Relaxed structures: MgIn2SiO6

In MgIn2SiO6, every In atom was replaced by Al, Sc or Lu. Each began in the structure of MgIn2SiO6, and the atoms and the lattice relaxed within its symmetry.

MgIn2SiO6 (R-3), relaxed in r2SCAN+D3(BJ) (our DFT code):
{"group": "R-3", "cell": {"a": 5.214, "c": 12.859}, "sites": [["In", "6c", 0, 0, 0.269], ["Mg", "3a", 0, 0, 0], ["O", "18f", 0.0349, 0.4118, 0.2483], ["Si", "3b", 0, 0, 0.5]]}

MgIn2SiO6 (R-3), relaxed in SCAN+rVV10 (VASP):
{"group": "R-3", "cell": {"a": 5.213, "c": 12.867}, "sites": [["In", "6c", 0, 0, 0.2689], ["Mg", "3a", 0, 0, 0], ["O", "18f", 0.0343, 0.4119, 0.2483], ["Si", "3b", 0, 0, 0.5]]}

MgIn2SiO6 (R-3), relaxed in WC (SIESTA):
{"group": "R-3", "cell": {"a": 5.269, "c": 12.906}, "sites": [["In", "6c", 0, 0, 0.2668], ["Mg", "3a", 0, 0, 0], ["O", "18f", 0.0343, 0.4129, 0.2483], ["Si", "3b", 0, 0, 0.5]]}

MgAl2SiO6 (R-3), relaxed in r2SCAN+D3(BJ) (our DFT code):
{"group": "R-3", "cell": {"a": 4.862, "c": 12.912}, "sites": [["Al", "6c", 0, 0, 0.3018], ["Mg", "3a", 0, 0, 0], ["O", "18f", 0.0077, 0.7146, 0.4141], ["Si", "3b", 0, 0, 0.5]]}

MgAl2SiO6 (R-3), relaxed in SCAN+rVV10 (VASP):
{"group": "R-3", "cell": {"a": 4.862, "c": 12.912}, "sites": [["Al", "6c", 0, 0, 0.3016], ["Mg", "3a", 0, 0, 0], ["O", "18f", 0.0073, 0.7145, 0.4139], ["Si", "3b", 0, 0, 0.5]]}

MgSc2SiO6 (R-3), relaxed in r2SCAN+D3(BJ) (our DFT code):
{"group": "R-3", "cell": {"a": 5.17, "c": 12.578}, "sites": [["Mg", "3a", 0, 0, 0], ["O", "18f", 0.037, 0.295, 0.5838], ["Sc", "6c", 0, 0, 0.2766], ["Si", "3b", 0, 0, 0.5]]}

MgSc2SiO6 (R-3), relaxed in SCAN+rVV10 (VASP):
{"group": "R-3", "cell": {"a": 5.177, "c": 12.577}, "sites": [["Mg", "3a", 0, 0, 0], ["O", "18f", 0.0376, 0.41, 0.2505], ["Sc", "6c", 0, 0, 0.276], ["Si", "3b", 0, 0, 0.5]]}

MgLu2SiO6 (R-3), relaxed in r2SCAN+D3(BJ) (our DFT code):
{"group": "R-3", "cell": {"a": 5.262, "c": 12.459}, "sites": [["Lu", "6c", 0, 0, 0.2593], ["Mg", "3a", 0, 0, 0], ["O", "18f", 0.0297, 0.4274, 0.2485], ["Si", "3b", 0, 0, 0.5]]}

MgLu2SiO6 (R-3), relaxed in SCAN+rVV10 (VASP):
{"group": "R-3", "cell": {"a": 5.261, "c": 12.447}, "sites": [["Lu", "6c", 0, 0, 0.2596], ["Mg", "3a", 0, 0, 0], ["O", "18f", 0.0295, 0.4278, 0.2487], ["Si", "3b", 0, 0, 0.5]]}

MgLu2SiO6 (R-3), relaxed in WC (SIESTA):
{"group": "R-3", "cell": {"a": 5.303, "c": 12.501}, "sites": [["Lu", "6c", 0, 0, 0.2597], ["Mg", "3a", 0, 0, 0], ["O", "18f", 0.0306, 0.426, 0.2489], ["Si", "3b", 0, 0, 0.5]]}
